Crystal record: FePdB (Ima2)

FePdB was modelled from FeCoB (Ima2; itself made from Fe2B by substitution) by replacing Co by Pd.

Method
The geometry is from PBEsol (VASP, 520 eV cutoff) under symmetry constraints. Single-point runs followed with r2SCAN (GPAW). Values from the machine-learned potential PET-OMat-S follow a separate relaxation.

Computing times, on virtual CPUs of a shared server
Method | k-points | One run
PBEsol (VASP) | 12×12×12 | not given
r2SCAN (GPAW) | 12×12×12 | 31 min on 8 CPUs
PET-OMat-S | n/a | under 1 s on 1 CPU
One run is the wall time to compute the 6-atom cell from scratch, at fixed geometry with those k-points, plus any analysis of its bands, orbitals and charges, which differs between methods.

A machine-learned potential finds that this structure, once disturbed, distorts and gains at least 14 meV per atom. The density of states is a broadened average over interpolated bands, and can be 20% or more from the value at the Fermi level itself. Bulk FePdB was computed with parallel spins. At its relaxed geometry under PBEsol, one antiparallel start ends about 130 meV per magnetic atom higher, and no other order was tried.

Properties
Formation energy (eV/atom): PBEsol gives −0.110, PET-OMat-S gives −0.046
Spin moment per atom (μB): PBEsol gives 0.79, r2SCAN gives 0.91
Volume per atom (Å³): PBEsol gives 10.30, PET-OMat-S gives 10.65
Density of states at E_F (states/eV per atom): PBEsol gives 0.67, r2SCAN gives 0.40

It has no band gap in PBEsol, and the states at the Fermi level are mainly Fe d and Pd d.

Stability
At 0 K, PET-OMat-S finds it unstable, with imaginary vibration at the zone centre (down to 189i cm⁻¹).

Structure
The crystal is orthorhombic (Ima2). Its primitive cell in extended XYZ format, in Å:
6
Lattice="-2.2592 2.6439 2.5858 2.2592 -2.6439 2.5858 2.2592 2.6439 -2.5858" pbc="T T T"
B 2.259 0 1.242
B 0 0 1.242
Fe 1.13 0.932 -0.379
Fe 1.13 1.712 2.207
Pd 1.13 3.494 0.429
Pd 1.13 -0.85 3.015